Relaxed structures: OsAl2

In strained OsAl2, one Al atom in 32 was replaced by Si, Zn or Hg. All runs used one cell of 48 atoms, in which the atoms and the lattice normal to the strained plane relaxed.

OsAl2 (I4/mmm), under -1.6% of biaxial strain in the (001) plane, relaxed in PBE:
{"group": "I4/mmm", "cell": {"a": 3.133, "c": 8.441}, "sites": [["Al", "4e", 0, 0, 0.3393], ["Os", "2a", 0, 0, 0]]}

Si substituting for Al in OsAl2 (I4/mmm), under -1.6% of biaxial strain in the (001) plane, 1 in 32, relaxed in PBE:
{"group": "I4mm", "cell": {"a": 8.861, "c": 16.835}, "sites": [["Al", "2a", 0, 0, 0.1676], ["Al", "2a", 0, 0, 0.6691], ["Al", "2a", 0, 0, 0.8307], ["Al", "4b", 0, 0.5, 0.1698], ["Al", "4b", 0, 0.5, 0.3309], ["Al", "8c", 0.248, 0.248, 0.8311], ["Al", "8c", 0.2497, 0.2497, 0.1697], ["Al", "8d", 0, 0.2492, 0.4186], ["Al", "8d", 0, 0.2501, 0.9199], ["Al", "8d", 0, 0.2506, 0.08], ["Al", "8d", 0, 0.2508, 0.5802], ["Os", "2a", 0, 0, 0.0003], ["Os", "2a", 0, 0, 0.4994], ["Os", "4b", 0, 0.5, 0.4997], ["Os", "8c", 0.2494, 0.2494, 0.4995], ["Os", "8d", 0, 0.246, 0.2522], ["Os", "8d", 0, 0.2504, 0.7498], ["Si", "2a", 0, 0, 0.3281]]}

Zn substituting for Al in OsAl2 (I4/mmm), under -1.6% of biaxial strain in the (001) plane, 1 in 32, relaxed in PBE:
{"group": "I4mm", "cell": {"a": 8.861, "c": 16.884}, "sites": [["Al", "2a", 0, 0, 0.1729], ["Al", "2a", 0, 0, 0.6693], ["Al", "2a", 0, 0, 0.8298], ["Al", "4b", 0, 0.5, 0.1701], ["Al", "4b", 0, 0.5, 0.3304], ["Al", "8c", 0.2495, 0.2495, 0.3295], ["Al", "8c", 0.25, 0.25, 0.6699], ["Al", "8d", 0, 0.2465, 0.4193], ["Al", "8d", 0, 0.2493, 0.0803], ["Al", "8d", 0, 0.25, 0.9196], ["Al", "8d", 0, 0.2514, 0.5803], ["Os", "2a", 0, 0, 0.5039], ["Os", "2a", 0, 0, 0.9995], ["Os", "4b", 0, 0.5, 0.4995], ["Os", "8c", 0.25, 0.25, 0.4999], ["Os", "8d", 0, 0.2497, 0.7499], ["Os", "8d", 0, 0.2524, 0.2489], ["Zn", "2a", 0, 0, 0.3345]]}

Hg substituting for Al in OsAl2 (I4/mmm), under -1.6% of biaxial strain in the (001) plane, 1 in 32, spin-polarized, relaxed in PBE:
{"group": "I4mm", "cell": {"a": 8.861, "c": 17.034}, "sites": [["Al", "2a", 0, 0, 0.1719], ["Al", "2a", 0, 0, 0.6695], ["Al", "2a", 0, 0, 0.8292], ["Al", "4b", 0, 0.5, 0.1687], ["Al", "4b", 0, 0.5, 0.3284], ["Al", "8c", 0.2492, 0.2492, 0.6693], ["Al", "8c", 0.25, 0.25, 0.3285], ["Al", "8d", 0, 0.2487, 0.0802], ["Al", "8d", 0, 0.2501, 0.9196], ["Al", "8d", 0, 0.2509, 0.5811], ["Al", "8d", 0, 0.2533, 0.4223], ["Hg", "2a", 0, 0, 0.3418], ["Os", "2a", 0, 0, 0.5083], ["Os", "2a", 0, 0, 0.9993], ["Os", "4b", 0, 0.5, 0.0011], ["Os", "8c", 0.25, 0.25, 0.0003], ["Os", "8d", 0, 0.2495, 0.7493], ["Os", "8d", 0, 0.255, 0.2452]]}
